Crystal record: Gd3WB7 (Cmcm)

The starting structure is Materials Project mp-1190670.

Method
VASP relaxed the atoms and the lattice in PBE+U, with PBE PAW potentials (B, Gd, W_sv), a 520 eV cutoff, Gaussian smearing of 0.1 eV, U = 6 eV on Gd f and 8×8×3 k-points along the computed cell's own vectors. The spins are collinear and spin–orbit coupling is left out, so no moment has an orbital part. An atom's moment is the part within a sphere round it, so the atoms' moments needn't add up to the cell's. In a test, a search of spin orders like the one below ended with antiparallel spins for three in four known antiferromagnets, and with parallel ones for seven in eight ferromagnets.

Computing times, on virtual CPUs of a shared Intel Xeon server
Method | k-points | Work | Runs | Total CPU time
PBE+U (VASP) | 8×8×3 | 1 cell of 22 atoms, relaxed | 6 | 23 h
A total includes any relaxation, mostly from another method's geometry, and further runs for band edges, spin states, other properties or references, whose cells and meshes can differ.

The PBE+U formation energy is against the pure elements, each relaxed by the same method, and has no fitted corrections. In a test on known compounds, such values lay typically 0.05 eV per atom from measured enthalpies, and over 0.18 in one case of ten. It doesn't show whether the crystal is stable against other compounds.

Structure
The crystal is orthorhombic (Cmcm). Its 22-atom cell in POSCAR format:
Gd3WB7
1.0
-3.4896 0 0
-1.7448 8.1101 0
0 0 -9.5613
B Gd W
14 6 2
Direct
0.7269 0.5462 0.5318
0.2731 0.4538 0.4682
0.7269 0.5462 0.9682
0.2731 0.4538 0.0318
0.6351 0.7298 0.8531
0.3649 0.2702 0.1469
0.6351 0.7298 0.6469
0.3649 0.2702 0.3531
0.5211 0.9577 0.9076
0.4789 0.0423 0.0924
0.5211 0.9577 0.5924
0.4789 0.0423 0.4076
0.4599 0.0802 0.75
0.5401 0.9198 0.25
0.8935 0.2131 0.5621
0.1065 0.7869 0.4379
0.8935 0.2131 0.9379
0.1065 0.7869 0.0621
0.2448 0.5105 0.75
0.7552 0.4895 0.25
0.0548 0.8903 0.75
0.9452 0.1097 0.25

Spin moments in μB, in the same order of atoms:
PBE+U: −0.02 0.02 −0.02 0.02 0.00 0.00 0.00 0.00 −0.01 0.01 −0.01 0.01 −0.03 0.03 6.91 −6.91 6.91 −6.91 6.94 −6.94 −0.01 0.01

Results
Net spin moment of the 22-atom cell: PBE+U gives 0.00 μB
Formation energy: PBE+U gives −0.496 eV/atom
Volume: PBE+U gives 12.30 Å³ per atom

In PBE+U the state given has antiparallel spins that cancel, and no gap or one of under 0.1 eV. Its spins started with sizes of 7 μB on Gd. The crystal was first relaxed from a start with parallel spins, and two other patterns of signs were then tried at that geometry. The lower lay 4 meV per atom of Gd below the first state, so it was relaxed in its turn and is the one given. The first had parallel spins, with a net moment of 42.96 μB for this cell. So small a difference leaves the true order open. The relaxation kept the symmetry of the atoms and their starting spins. Any distortions of under 0.02 Å were then averaged out.